Relaxed structures: AlTaO4

One point defect at a time was put into AlTaO4: O vacancy (next to 1 Al and 2 Ta); Ta-on-Al antisite; Ta vacancy. The perfect cell has 24 atoms. Its lattice was held, and the atoms relaxed.

A neutral O vacancy (next to 1 Al and 2 Ta) in AlTaO4 (P2/c), 24-atom cell, relaxed in PBEsol:
23
Lattice="-4.5264 0 4.7718 4.5273 0 4.9937 -4.5269 5.4532 -0.111" pbc="T T T"
Al -2.267 3.575 1.15
Ta 0.003 0.992 1.181
O -3.463 4.815 1.923
O -3.248 2.087 2.013
O -1.255 3.332 2.736
O -1.033 0.643 2.844
Al -2.251 1.859 3.605
Ta -4.528 4.471 3.551
O -3.445 0.636 4.364
O -3.259 3.342 4.439
O 1.068 0.632 4.537
O 1.255 3.358 4.546
O -5.776 2.138 5.089
O -1.273 2.09 5.213
O -5.554 4.798 5.19
O -1.079 4.846 5.288
Al -2.219 3.506 6.013
Ta 0.009 0.977 6.156
O -3.322 2.192 6.904
O -1.252 3.343 7.633
O -1.094 0.654 7.755
Ta -4.571 4.439 8.416
Al -2.289 1.903 8.5

A neutral Ta-on-Al antisite in AlTaO4 (P2/c), 24-atom cell, relaxed in PBEsol:
24
Lattice="-4.5264 0 4.7718 4.5273 0 4.9937 -4.5269 5.4532 -0.111" pbc="T T T"
Ta 0.073 0.986 1.135
Al -2.263 3.58 1.165
O -3.452 4.82 1.907
O -3.284 2.127 1.959
O -1.245 3.354 2.737
O -1.048 0.643 2.787
Al -2.244 1.878 3.475
Ta -4.527 4.597 3.551
O -3.403 0.648 4.282
O -3.301 3.298 4.338
O 1.049 0.643 4.537
O 1.246 3.354 4.587
O -5.769 2.127 5.144
O -1.257 2.053 5.067
O -5.601 4.82 5.195
O -1.018 4.841 5.366
Ta -2.263 3.488 6.048
Ta -0.072 0.986 6.189
O -3.508 4.841 6.729
O -3.269 2.053 7.029
O -1.123 0.648 7.814
O -1.225 3.298 7.757
Ta -4.526 4.479 8.434
Al -2.282 1.878 8.621

A neutral Ta vacancy in AlTaO4 (P2/c), 24-atom cell, spin-polarized, relaxed in PBEsol:
23
Lattice="-4.5264 0 4.7718 4.5273 0 4.9937 -4.5269 5.4532 -0.111" pbc="T T T"
Al -2.106 3.515 1.171
O -3.158 2.067 1.906
O -3.292 4.695 1.889
O -1.18 3.344 2.844
O -1.181 0.61 3.057
Ta -4.466 4.611 3.287
Al -2.263 1.98 3.607
O -3.345 0.61 4.156
O -3.346 3.344 4.369
O 1.051 0.683 4.455
O 1.247 3.344 4.554
O -5.746 2.14 5.041
O -5.472 4.773 5.202
O -1.369 2.067 5.307
O -1.234 4.695 5.325
Al -2.42 3.515 6.042
Ta 0.001 0.975 6.103
O -3.581 4.773 6.783
O -3.306 2.14 6.944
O -1.246 3.344 7.653
O -1.05 0.683 7.752
Al -2.263 1.925 8.489
Ta -4.586 4.611 8.698
